Crystal record: Fe3Pd4 (C2/m)

The starting structure is a calculated one from the Alexandria database (agm005533610).

Our DFT code relaxed the cell in r2SCAN, with our DFT code's soft PAW datasets, plane waves to 500 eV, Gaussian smearing of 0.1 eV. That geometry also served for PBEsol+SOC (VASP). A copy was also relaxed with the hybrid HSE06 (our DFT code) and PBEsol (our DFT code).

Computing times, on virtual CPUs of a shared AMD EPYC server
Method | k-points | One run
r2SCAN (our DFT code) | 10×10×6 | 2 min on 2 CPUs
PBEsol (our DFT code) | 10×10×6 | 2.4 min on 1 CPU
PBEsol+SOC (VASP) | 10×10×6 | not given
r2SCAN (our DFT code, second run) | 10×10×6 | 75 s on 2 CPUs
HSE06 (our DFT code) | 8×8×5 | 1.7 min on 12 CPUs
HSE12s (our DFT code) | 8×8×5 | 2.2 min on 12 CPUs
PBEsol+DMFT (w2dynamics) | 10×10×6 | not given
One run is the wall time to compute the 7-atom cell from scratch, at fixed geometry with those k-points, plus any analysis of its bands, orbitals and charges, which differs between methods. DMFT's k-points and times are for primitive cells, which can have fewer atoms, and one run covers its bands and all the iterations of its loop.

r2SCAN tends to overstate a metal's moments. HSE06 tends to make a metal's bands too wide and its moments too large, so a GGA is often nearer to measurement. The density of states is a broadened average over interpolated bands, and can be 20% or more from the value at the Fermi level itself. Bulk Fe3Pd4 was computed with parallel spins. At its relaxed geometry under PBEsol, the lower of two antiparallel starts ends within 15 meV per magnetic atom, so the true order is left open.

Monoclinic, C2/m (No. 12), with a = 8.718 Å, b = 3.831 Å, c = 5.861 Å, β = 94.4°
Fe 2a (0, 0, 0), 4i (0.726, 0, 0.143)
Pd 4i (0.146, 0, 0.415), 4i (0.435, 0, 0.265)

Property | Method and value
Formation energy (eV/atom) | r2SCAN gives −0.111, HSE06 gives −0.314, PBEsol gives −0.017
Spin moment per atom (μB) | r2SCAN gives 1.51, HSE06 gives 1.56, PBEsol gives 1.42, PBEsol+SOC gives 1.44
Volume per atom (Å³) | r2SCAN gives 13.94, HSE06 gives 14.52, PBEsol gives 13.45
Bulk modulus (GPa) | r2SCAN gives 175, PBEsol gives 192
Density of states at E_F (states/eV per atom) | r2SCAN gives 0.57, HSE06 gives 0.33, PBEsol gives 0.86, PBEsol+SOC gives 0.85
Shear modulus (GPa) | r2SCAN gives 51, PBEsol gives 53
Debye temperature from elasticity (K) | r2SCAN gives 314, PBEsol gives 318

It has no band gap in r2SCAN, and the states at the Fermi level are mainly Fe d and Pd d. It has none in HSE06 or HSE12s either. Dynamical mean-field theory (PBEsol+DMFT in w2dynamics; U = 6.6 eV and J = 0.82 eV on Fe d; U = 5.1 eV and J = 0.7 eV on Pd d) describes the paramagnet at 600 K. Such results depend on U and J. The paramagnet is a bad metal, in which d electrons of Fe scatter too strongly to form quasiparticles, so it has no mass enhancement. It has unscreened d moments of up to 2.8 μB.

At 0 K, PBEsol finds no imaginary vibration at the zone centre.